Relaxed structures: Pd5GaP

In Pd5GaP, one Ga atom in 4 was replaced by Al, Zn or In. All runs used one cell of 28 atoms, in which the atoms and the lattice relaxed.

Pd5GaP (P4/mmm), relaxed in BEEF-vdW (VASP):
{"group": "P4/mmm", "cell": {"a": 3.956, "c": 6.907}, "sites": [["Ga", "1c", 0.5, 0.5, 0], ["P", "1b", 0, 0, 0.5], ["Pd", "1a", 0, 0, 0], ["Pd", "4i", 0, 0.5, 0.2926]]}

Al substituting for Ga in Pd5GaP (P4/mmm), 1 in 4, relaxed in r2SCAN (our DFT code):
{"group": "I4/mmm", "cell": {"a": 7.796, "c": 13.571}, "sites": [["Al", "2b", 0, 0, 0.5], ["Ga", "2a", 0, 0, 0], ["Ga", "4c", 0, 0.5, 0], ["P", "8f", 0.25, 0.25, 0.25], ["Pd", "8h", 0.2492, 0.2492, 0.5], ["Pd", "16n", 0, 0.2492, 0.355], ["Pd", "16n", 0, 0.2501, 0.1455]]}

Al substituting for Ga in Pd5GaP (P4/mmm), 1 in 4, relaxed in PBEsol (our DFT code):
{"group": "I4/mmm", "cell": {"a": 7.748, "c": 13.478}, "sites": [["Al", "2b", 0, 0, 0.5], ["Ga", "2a", 0, 0, 0], ["Ga", "4c", 0, 0.5, 0], ["P", "8f", 0.25, 0.25, 0.25], ["Pd", "8h", 0.2493, 0.2493, 0.5], ["Pd", "16n", 0, 0.2494, 0.3548], ["Pd", "16n", 0, 0.2501, 0.1456]]}

Al substituting for Ga in Pd5GaP (P4/mmm), 1 in 4, relaxed in BEEF-vdW (VASP):
{"group": "I4/mmm", "cell": {"a": 7.908, "c": 13.785}, "sites": [["Al", "2b", 0, 0, 0.5], ["Ga", "2a", 0, 0, 0], ["Ga", "4c", 0, 0.5, 0], ["P", "8f", 0.25, 0.25, 0.25], ["Pd", "8h", 0.2486, 0.2486, 0.5], ["Pd", "16n", 0, 0.2489, 0.3543], ["Pd", "16n", 0, 0.2503, 0.1462]]}

Al substituting for Ga in Pd5GaP (P4/mmm), 1 in 4, relaxed in HSE06 (our DFT code):
{"group": "I4/mmm", "cell": {"a": 7.777, "c": 13.577}, "sites": [["Al", "2b", 0, 0, 0.5], ["Ga", "2a", 0, 0, 0], ["Ga", "4c", 0, 0.5, 0], ["P", "8f", 0.25, 0.25, 0.25], ["Pd", "8h", 0.2491, 0.2491, 0.5], ["Pd", "16n", 0, 0.2492, 0.3541], ["Pd", "16n", 0, 0.2502, 0.1465]]}

Zn substituting for Ga in Pd5GaP (P4/mmm), 1 in 4, relaxed in r2SCAN (our DFT code):
{"group": "I4/mmm", "cell": {"a": 7.789, "c": 13.606}, "sites": [["Ga", "2a", 0, 0, 0], ["Ga", "4c", 0, 0.5, 0], ["P", "8f", 0.25, 0.25, 0.25], ["Pd", "8h", 0.2484, 0.2484, 0], ["Pd", "16n", 0, 0.2499, 0.1462], ["Pd", "16n", 0, 0.2504, 0.3547], ["Zn", "2b", 0, 0, 0.5]]}

Zn substituting for Ga in Pd5GaP (P4/mmm), 1 in 4, relaxed in PBEsol (our DFT code):
{"group": "I4/mmm", "cell": {"a": 7.74, "c": 13.508}, "sites": [["Ga", "2b", 0, 0, 0.5], ["Ga", "4c", 0, 0.5, 0], ["P", "8f", 0.25, 0.25, 0.25], ["Pd", "8h", 0.2487, 0.2487, 0.5], ["Pd", "16n", 0, 0.2499, 0.3538], ["Pd", "16n", 0, 0.2504, 0.1455], ["Zn", "2a", 0, 0, 0]]}

Zn substituting for Ga in Pd5GaP (P4/mmm), 1 in 4, relaxed in BEEF-vdW (VASP):
{"group": "I4/mmm", "cell": {"a": 7.907, "c": 13.826}, "sites": [["Ga", "2a", 0, 0, 0], ["Ga", "4c", 0, 0.5, 0], ["P", "8f", 0.25, 0.25, 0.25], ["Pd", "8h", 0.2479, 0.2479, 0], ["Pd", "16n", 0, 0.2498, 0.1471], ["Pd", "16n", 0, 0.2505, 0.3541], ["Zn", "2b", 0, 0, 0.5]]}

Zn substituting for Ga in Pd5GaP (P4/mmm), 1 in 4, relaxed in HSE06 (our DFT code):
{"group": "I4/mmm", "cell": {"a": 7.767, "c": 13.638}, "sites": [["Ga", "2a", 0, 0, 0], ["Ga", "4c", 0, 0.5, 0], ["P", "8f", 0.25, 0.25, 0.25], ["Pd", "8h", 0.2475, 0.2475, 0], ["Pd", "16n", 0, 0.2498, 0.1475], ["Pd", "16n", 0, 0.2507, 0.3537], ["Zn", "2b", 0, 0, 0.5]]}

In substituting for Ga in Pd5GaP (P4/mmm), 1 in 4, relaxed in r2SCAN (our DFT code):
{"group": "I4/mmm", "cell": {"a": 7.82, "c": 13.687}, "sites": [["Ga", "2a", 0, 0, 0], ["Ga", "4c", 0, 0.5, 0], ["In", "2b", 0, 0, 0.5], ["P", "8f", 0.25, 0.25, 0.25], ["Pd", "8h", 0.2437, 0.2437, 0], ["Pd", "16n", 0, 0.2488, 0.1472], ["Pd", "16n", 0, 0.2538, 0.3538]]}

In substituting for Ga in Pd5GaP (P4/mmm), 1 in 4, relaxed in PBEsol (our DFT code):
{"group": "I4/mmm", "cell": {"a": 7.771, "c": 13.586}, "sites": [["Ga", "2a", 0, 0, 0], ["Ga", "4c", 0, 0.5, 0], ["In", "2b", 0, 0, 0.5], ["P", "8f", 0.25, 0.25, 0.25], ["Pd", "8h", 0.2441, 0.2441, 0], ["Pd", "16n", 0, 0.2489, 0.1471], ["Pd", "16n", 0, 0.2536, 0.3536]]}

In substituting for Ga in Pd5GaP (P4/mmm), 1 in 4, relaxed in BEEF-vdW (VASP):
{"group": "I4/mmm", "cell": {"a": 7.935, "c": 13.917}, "sites": [["Ga", "2a", 0, 0, 0], ["Ga", "4c", 0, 0.5, 0], ["In", "2b", 0, 0, 0.5], ["P", "8f", 0.25, 0.25, 0.25], ["Pd", "8h", 0.2434, 0.2434, 0], ["Pd", "16n", 0, 0.2489, 0.1481], ["Pd", "16n", 0, 0.2536, 0.3531]]}

In substituting for Ga in Pd5GaP (P4/mmm), 1 in 4, relaxed in HSE06 (our DFT code):
{"group": "I4/mmm", "cell": {"a": 7.799, "c": 13.702}, "sites": [["Ga", "2a", 0, 0, 0], ["Ga", "4c", 0, 0.5, 0], ["In", "2b", 0, 0, 0.5], ["P", "8f", 0.25, 0.25, 0.25], ["Pd", "8h", 0.2437, 0.2437, 0], ["Pd", "16n", 0, 0.249, 0.1481], ["Pd", "16n", 0, 0.2534, 0.3529]]}
